Relaxed structures: Ru7Ir5

The amount of Ni in Ru7Ir5 was varied, by putting it in place of one Ru atom (site 3 of 7) in cells of 36 and 12 atoms. In each cell the atoms and the lattice relaxed.

Ni substituting for Ru (site 3 of 7) in Ru7Ir5 (P3m1), 4.76% Ni, relaxed in r2SCAN:
{"group": "P31m", "cell": {"a": 4.699, "c": 25.855}, "sites": [["Ir", "1a", 0, 0, 0.6256], ["Ir", "1a", 0, 0, 0.9607], ["Ir", "2b", "1/3", "2/3", 0.6256], ["Ir", "2b", "1/3", "2/3", 0.9607], ["Ir", "3c", 0, 0.6666, 0.2093], ["Ir", "3c", 0, 0.6667, 0.8733], ["Ir", "3c", 0, 0.6717, 0.5387], ["Ni", "1a", 0, 0, 0.4557], ["Ru", "1a", 0, 0, 0.1249], ["Ru", "1a", 0, 0, 0.2943], ["Ru", "1a", 0, 0, 0.7896], ["Ru", "2b", "1/3", "2/3", 0.1246], ["Ru", "2b", "1/3", "2/3", 0.294], ["Ru", "2b", "1/3", "2/3", 0.4558], ["Ru", "2b", "1/3", "2/3", 0.7895], ["Ru", "3c", 0, 0.6662, 0.7091], ["Ru", "3c", 0, 0.6665, 0.0442], ["Ru", "3c", 0, 0.6703, 0.3749]]}

Ni substituting for Ru (site 3 of 7) in Ru7Ir5 (P3m1), 4.76% Ni, relaxed in PBEsol:
{"group": "P31m", "cell": {"a": 4.679, "c": 25.763}, "sites": [["Ir", "1a", 0, 0, 0.6256], ["Ir", "1a", 0, 0, 0.9606], ["Ir", "2b", "1/3", "2/3", 0.6255], ["Ir", "2b", "1/3", "2/3", 0.9607], ["Ir", "3c", 0, 0.3289, 0.5388], ["Ir", "3c", 0, 0.3333, 0.8733], ["Ir", "3c", 0, 0.3334, 0.2093], ["Ni", "1a", 0, 0, 0.4557], ["Ru", "1a", 0, 0, 0.125], ["Ru", "1a", 0, 0, 0.2942], ["Ru", "1a", 0, 0, 0.7897], ["Ru", "2b", "1/3", "2/3", 0.1247], ["Ru", "2b", "1/3", "2/3", 0.2939], ["Ru", "2b", "1/3", "2/3", 0.4558], ["Ru", "2b", "1/3", "2/3", 0.7896], ["Ru", "3c", 0, 0.3303, 0.3749], ["Ru", "3c", 0, 0.3335, 0.0442], ["Ru", "3c", 0, 0.3339, 0.709]]}

Ni substituting for Ru (site 3 of 7) in Ru7Ir5 (P3m1), 14.3% Ni, relaxed in r2SCAN:
12
Lattice="2.7123 0 0 -1.3561 2.3489 0 0 0 25.6202" pbc="T T T"
Ir 0 1.566 1.006
Ir 1.356 0.783 3.265
Ru 0 1.566 5.434
Ru 1.356 0.783 7.516
Ir 0 1.566 9.677
Ir 1.356 0.783 11.898
Ni 0 1.566 13.935
Ru 1.356 0.783 15.94
Ru 0 1.566 18.001
Ir 1.356 0.783 20.195
Ru 0 1.566 22.386
Ru 1.356 0.783 24.467

Ni substituting for Ru (site 3 of 7) in Ru7Ir5 (P3m1), 14.3% Ni, relaxed in PBEsol:
12
Lattice="2.7006 0 0 -1.3503 2.3388 0 0 0 25.5416" pbc="T T T"
Ir 0 1.559 1.004
Ir 1.35 0.78 3.253
Ru 0 1.559 5.414
Ru 1.35 0.78 7.492
Ir 0 1.559 9.645
Ir 1.35 0.78 11.856
Ni 0 1.559 13.894
Ru 1.35 0.78 15.896
Ru 0 1.559 17.953
Ir 1.35 0.78 20.134
Ru 0 1.559 22.316
Ru 1.35 0.78 24.393

Ni substituting for Ru (site 3 of 7) in Ru7Ir5 (P3m1), 14.3% Ni, relaxed in HSE06:
12
Lattice="2.6969 0 0 -1.3485 2.3356 0 0 0 25.4472" pbc="T T T"
Ir 0 1.557 0.996
Ir 1.348 0.779 3.245
Ru 0 1.557 5.395
Ru 1.348 0.779 7.453
Ir 0 1.557 9.601
Ir 1.348 0.779 11.807
Ni 0 1.557 13.846
Ru 1.348 0.779 15.842
Ru 0 1.557 17.875
Ir 1.348 0.779 20.071
Ru 0 1.557 22.248
Ru 1.348 0.779 24.304
